Computed properties of WRu2Pt (P4/mmm)

The starting structure is a calculated one from the Alexandria database (agm003186684).

Method
We optimised the atoms and lattice with plane-wave r2SCAN in our DFT code, keeping the symmetry. For comparison we relaxed it with PBEsol (our DFT code).

Computing times, on virtual CPUs of a shared AMD EPYC server
Method | k-points | One run
r2SCAN (our DFT code) | 9×9×9 | 25 s on 1 CPU
PBEsol (our DFT code) | 9×9×9 | 16 s on 1 CPU
MS2 (GPAW) | 9×9×9 | not given
HSE06 (our DFT code) | 7×7×7 | 33 s on 2 CPUs
RPA@r2SCAN (VASP) | n/a | not given
PBEsol+DMFT (w2dynamics) | 16×16×16 | not given
One run is the wall time to compute the 4-atom cell from scratch, at fixed geometry with those k-points, plus any analysis of its bands, orbitals and charges, which differs between methods. The RPA's time for a cell covers about twenty starts of its program, on the primitive cell and several k-meshes, which count as one run. DMFT's k-points and times are for primitive cells, which can have fewer atoms, and one run covers its bands and all the iterations of its loop.

The plasma energy is the unscreened one, from the bands' slopes on the Fermi surface, which was sampled on a fine grid of its own, and not on the k-mesh. It is not the plasmon's energy, which is shifted by transitions between bands. Among metals that have been measured, Drude fits to optical data mostly come within 10% of such values for simple and noble metals. They are up to about 40% lower for transition metals and their compounds, and lower still for strongly correlated ones. The mean over directions is a root mean square. Spin-orbit coupling can matter with Pt and W: in tests on metals with 5d elements, it lowered the plasma energy by 5% typically and 17% at most. The resistivity is only the part that phonons cause in a perfect, ordered crystal, by the Boltzmann equation with harmonic phonons and no thermal expansion. In tests, half of 74 compounds measured 1.1 to 2 times r2SCAN's value, or 1.2 to 2.1 times PBEsol's, in part from their defects. A quarter measured more, carbides often several times as much, and a few about a third less than was computed. Spin-orbit coupling is left out, and can matter with Pt or W: in tests with Ta, W, Re, Ir and Pt, leaving it out put the resistivity 4 to 36% low. The mean over directions is the inverse of the mean conductivity, and is near a polycrystal's value.

Structure
data_WRu2Pt
_symmetry_space_group_name_H-M 'P4/mmm'
_symmetry_Int_Tables_number 123
_cell_length_a 3.899
_cell_length_b 3.899
_cell_length_c 3.779
_cell_angle_alpha 90
_cell_angle_beta 90
_cell_angle_gamma 90
loop_
_atom_site_label
_atom_site_fract_x
_atom_site_fract_y
_atom_site_fract_z
Ru1 0 0.5 0.5
W1 0 0 0
Pt1 0.5 0.5 0

Properties
Method | Formation energy (eV/atom) | Volume per atom (Å³) | Resistivity from phonons at 300 K (mean over directions), in μΩ cm | Drude plasma energy (mean over directions), in eV
r2SCAN | −0.178 | 14.36 | 10.9 | 5.66
PBEsol | −0.184 | 14.18 | 10.4 | 5.60

It has no band gap in r2SCAN, and the states at the Fermi level are mainly Ru d. It has none in HSE06 either. Dynamical mean-field theory (PBEsol+DMFT in w2dynamics; U = 4.7 eV and J = 0.62 eV on Ru d) describes the paramagnet at 600 K. Such results depend on U and J. The paramagnet is a Fermi liquid. It has a mass enhancement of 1.1 and no large unscreened d moment.

Stability
At 0 K, r2SCAN finds no imaginary vibration in a supercell of 144 atoms. The RPA's numerical error is about 5 meV per atom in a crystal with a clear gap and 15 in one without, or at times three times that, so it doesn't resolve smaller differences. In RPA@r2SCAN (VASP), at the r2SCAN geometry, this crystal's formation energy from the elements is −0.177 eV/atom.